BiVC2 (P3m1)

The starting structure is that of SiC (P6_3mc), with Si replaced by equal parts of Bi and V in one ordered arrangement.

We optimised the atoms and lattice with plane-wave PBE+D3(BJ) in GPAW, keeping the symmetry.

Computing times, on virtual CPUs of a shared server
Method | k-points | One run
PBE+D3(BJ) (GPAW) | 11×11×3 | 2.2 min on 2 CPUs
r2SCAN+rVV10 (VASP) | 11×11×3 | not given
One run is the wall time to compute the 8-atom cell from scratch, at fixed geometry with those k-points, plus any analysis of its bands, orbitals and charges, which differs between methods.

A machine-learned potential finds that this structure, once disturbed, distorts and gains at least 23 meV per atom. The density of states is a broadened average over interpolated bands, and can be 20% or more from the value at the Fermi level itself. The formation energy's elemental references include diamond-cubic C.

data_BiVC2
_symmetry_space_group_name_H-M 'P3m1'
_symmetry_Int_Tables_number 156
_cell_length_a 3.465
_cell_length_b 3.465
_cell_length_c 11.793
_cell_angle_alpha 90
_cell_angle_beta 90
_cell_angle_gamma 120
loop_
_atom_site_label
_atom_site_fract_x
_atom_site_fract_y
_atom_site_fract_z
C1 0 0 0.776
C2 0.6667 0.3333 0.2302
C3 0.3333 0.6667 0.4094
C4 0.3333 0.6667 0.0576
V1 0.6667 0.3333 0.3964
V2 0.3333 0.6667 0.2314
Bi1 0 0 0.9711
Bi2 0.3333 0.6667 0.68

Property | PBE+D3(BJ)
Formation energy (eV/atom) | 0.837
Volume per atom (Å³) | 15.32
Density of states at E_F (states/eV per atom) | 0.49

It has no band gap in PBE+D3(BJ), and the states at the Fermi level are mainly V d.

In PBE+D3(BJ) it is unstable against its elements.